Relaxed structures: RuAl

Hydrostatic pressure was applied to RuAl. The atoms and the lattice relaxed at each pressure.

RuAl (Pm-3m), at 3 GPa, relaxed in PBEsol (Quantum ESPRESSO):
{"group": "Pm-3m", "cell": {"a": 2.962}, "sites": [["Al", "1a", 0, 0, 0], ["Ru", "1b", 0.5, 0.5, 0.5]]}

RuAl (Pm-3m), at 3 GPa, relaxed in MS2 (VASP):
{"group": "Pm-3m", "cell": {"a": 2.965}, "sites": [["Al", "1a", 0, 0, 0], ["Ru", "1b", 0.5, 0.5, 0.5]]}

RuAl (Pm-3m), at 6 GPa, relaxed in PBEsol (Quantum ESPRESSO):
{"group": "Pm-3m", "cell": {"a": 2.95}, "sites": [["Al", "1a", 0, 0, 0], ["Ru", "1b", 0.5, 0.5, 0.5]]}

RuAl (Pm-3m), at 6 GPa, relaxed in MS2 (VASP):
{"group": "Pm-3m", "cell": {"a": 2.953}, "sites": [["Al", "1a", 0, 0, 0], ["Ru", "1b", 0.5, 0.5, 0.5]]}

RuAl (Pm-3m), at 12 GPa, relaxed in PBEsol (Quantum ESPRESSO):
{"group": "Pm-3m", "cell": {"a": 2.927}, "sites": [["Al", "1a", 0, 0, 0], ["Ru", "1b", 0.5, 0.5, 0.5]]}

RuAl (Pm-3m), at 12 GPa, relaxed in LDA (VASP):
{"group": "Pm-3m", "cell": {"a": 2.915}, "sites": [["Al", "1a", 0, 0, 0], ["Ru", "1b", 0.5, 0.5, 0.5]]}

RuAl (Pm-3m), at 12 GPa, relaxed in MS2 (VASP):
{"group": "Pm-3m", "cell": {"a": 2.931}, "sites": [["Al", "1a", 0, 0, 0], ["Ru", "1b", 0.5, 0.5, 0.5]]}
